Relaxed structures: NiPS3

A uniaxial stress strained NiPS3 along [010]. Positive strain is tensile. Indices refer to the conventional cell of the ordered crystal (C2/m). The atoms and the rest of the lattice relaxed, so that the only stress is the imposed one.

NiPS3 (C2/m), +1.2% uniaxial strain along [010], spin-polarized, not the ground state, relaxed in PBE+D3(BJ) (VASP):
{"group": "C2/m", "cell": {"a": 5.744, "b": 10.092, "c": 6.434, "beta": 107.27}, "sites": [["Ni", "4g", 0, 0.3328, 0], ["P", "4i", 0.0597, 0, 0.1763], ["S", "4i", 0.2336, 0.5, 0.2455], ["S", "8j", 0.2448, 0.3271, 0.7541]]}

NiPS3 (C2/m), +2.4% uniaxial strain along [010], spin-polarized, not the ground state, relaxed in PBE+D3(BJ) (VASP):
{"group": "C2/m", "cell": {"a": 5.725, "b": 10.211, "c": 6.413, "beta": 107.05}, "sites": [["Ni", "4g", 0, 0.3328, 0], ["P", "4i", 0.0591, 0, 0.1766], ["S", "4i", 0.2315, 0.5, 0.2452], ["S", "8j", 0.2465, 0.3282, 0.7543]]}

NiPS3 (C2/m), +3.6% uniaxial strain along [010], spin-polarized, not the ground state, relaxed in PBE+D3(BJ) (VASP):
{"group": "C2/m", "cell": {"a": 5.706, "b": 10.331, "c": 6.39, "beta": 106.82}, "sites": [["Ni", "4g", 0, 0.333, 0], ["P", "4i", 0.0587, 0, 0.1769], ["S", "4i", 0.2295, 0.5, 0.2451], ["S", "8j", 0.248, 0.3292, 0.7546]]}

NiPS3 (C2/m), +3.6% uniaxial strain along [010], other dimensions held, spin-polarized, not the ground state, relaxed in PBE+D3(BJ) (VASP):
{"group": "C2/m", "cell": {"a": 5.763, "b": 10.331, "c": 6.454, "beta": 107.45}, "sites": [["Ni", "4g", 0, 0.333, 0], ["P", "4i", 0.0601, 0, 0.1757], ["S", "4i", 0.2338, 0.5, 0.2431], ["S", "8j", 0.2462, 0.3293, 0.7564]]}
